Relaxed structures: RbCd4P2As

In RbCd4P2As, every As atom was replaced by Sb or Bi. Each began in the structure of RbCd4P2As, and the atoms and the lattice relaxed within its symmetry.

RbCd4P2As (R-3m), relaxed in PBEsol (Quantum ESPRESSO):
{"group": "R-3m", "cell": {"a": 4.368, "c": 36.587}, "sites": [["As", "3b", 0, 0, 0.5], ["Cd", "6c", 0, 0, 0.1989], ["Cd", "6c", 0, 0, 0.4112], ["P", "6c", 0, 0, 0.2689], ["Rb", "3a", 0, 0, 0]]}

RbCd4P2As (R-3m), relaxed in mBEEF (VASP):
{"group": "R-3m", "cell": {"a": 4.418, "c": 37.4}, "sites": [["As", "3b", 0, 0, 0.5], ["Cd", "6c", 0, 0, 0.1985], ["Cd", "6c", 0, 0, 0.4104], ["P", "6c", 0, 0, 0.2676], ["Rb", "3a", 0, 0, 0]]}

RbCd4P2Sb (R-3m), relaxed in PBEsol (Quantum ESPRESSO):
{"group": "R-3m", "cell": {"a": 4.431, "c": 37.543}, "sites": [["Cd", "6c", 0, 0, 0.2027], ["Cd", "6c", 0, 0, 0.4081], ["P", "6c", 0, 0, 0.2708], ["Rb", "3a", 0, 0, 0], ["Sb", "3b", 0, 0, 0.5]]}

RbCd4P2Sb (R-3m), relaxed in mBEEF (VASP):
{"group": "R-3m", "cell": {"a": 4.483, "c": 38.211}, "sites": [["Cd", "6c", 0, 0, 0.2016], ["Cd", "6c", 0, 0, 0.4084], ["P", "6c", 0, 0, 0.2693], ["Rb", "3a", 0, 0, 0], ["Sb", "3b", 0, 0, 0.5]]}

RbCd4P2Bi (R-3m), relaxed in PBEsol (Quantum ESPRESSO):
{"group": "R-3m", "cell": {"a": 4.434, "c": 38.519}, "sites": [["Bi", "3b", 0, 0, 0.5], ["Cd", "6c", 0, 0, 0.2055], ["Cd", "6c", 0, 0, 0.4062], ["P", "6c", 0, 0, 0.272], ["Rb", "3a", 0, 0, 0]]}

RbCd4P2Bi (R-3m), relaxed in mBEEF (VASP):
{"group": "R-3m", "cell": {"a": 4.5, "c": 38.979}, "sites": [["Bi", "3b", 0, 0, 0.5], ["Cd", "6c", 0, 0, 0.204], ["Cd", "6c", 0, 0, 0.4063], ["P", "6c", 0, 0, 0.2705], ["Rb", "3a", 0, 0, 0]]}

RbCd4P2Sb (R-3m), held on the lattice of RbCd4P2As, relaxed in r2SCAN (VASP):
{"group": "R-3m", "cell": {"a": 4.409, "c": 37.13}, "sites": [["Cd", "6c", 0, 0, 0.203], ["Cd", "6c", 0, 0, 0.407], ["P", "6c", 0, 0, 0.272], ["Rb", "3a", 0, 0, 0], ["Sb", "3b", 0, 0, 0.5]]}

RbCd4P2Sb (R-3m), held on the lattice of RbCd4P2As, relaxed in PBEsol (Quantum ESPRESSO):
{"group": "R-3m", "cell": {"a": 4.369, "c": 36.554}, "sites": [["Cd", "6c", 0, 0, 0.2034], ["Cd", "6c", 0, 0, 0.4077], ["P", "6c", 0, 0, 0.2728], ["Rb", "3a", 0, 0, 0], ["Sb", "3b", 0, 0, 0.5]]}

RbCd4P2Sb (R-3m), held on the lattice of RbCd4P2As, relaxed in mBEEF (VASP):
{"group": "R-3m", "cell": {"a": 4.418, "c": 37.386}, "sites": [["Cd", "6c", 0, 0, 0.2021], ["Cd", "6c", 0, 0, 0.408], ["P", "6c", 0, 0, 0.2707], ["Rb", "3a", 0, 0, 0], ["Sb", "3b", 0, 0, 0.5]]}
